Computed properties of NaCuH2O2 (P-4m2)

NaCuH2O2 was built from NaLiH2O2 (C2; itself made from LiOH by substitution) by replacing Li by Cu.

Method
Structure relaxed by PBE+D3(BJ) in the program Quantum ESPRESSO.

Computing times, on virtual CPUs of a shared server
Method | k-points | One run
PBE+D3(BJ) (Quantum ESPRESSO) | 9×9×12 | 2.1 min on 1 CPU
r2SCAN (VASP) | 9×9×12 | not given
One run is the wall time to compute the 6-atom cell from scratch, at fixed geometry with those k-points, plus any analysis of its bands, orbitals and charges, which differs between methods.

A machine-learned potential finds that this structure, once disturbed, distorts and gains at least 123 meV per atom. The density of states is a broadened average over interpolated bands, and can be 20% or more from the value at the Fermi level itself. The orbitals' densities at the program's own Fermi level add up to more than the PBE+D3(BJ) density of states. Two such values in three are over 10% too low, and some by half.

Structure
data_NaCuH2O2
_symmetry_space_group_name_H-M 'P-4m2'
_symmetry_Int_Tables_number 115
_cell_length_a 4.326
_cell_length_b 4.326
_cell_length_c 2.964
_cell_angle_alpha 90
_cell_angle_beta 90
_cell_angle_gamma 90
loop_
_atom_site_label
_atom_site_fract_x
_atom_site_fract_y
_atom_site_fract_z
H1 0.5 0 0.0239
Cu1 0.5 0.5 0.5
O1 0 0.5 0.3091
Na1 0 0 0.5

Properties
Property | PBE+D3(BJ)
Formation energy (eV/atom) | −0.867
Volume per atom (Å³) | 9.24
Density of states at E_F (states/eV per atom) | 0.07

It has no band gap in PBE+D3(BJ), and the states at the Fermi level are mainly Cu d.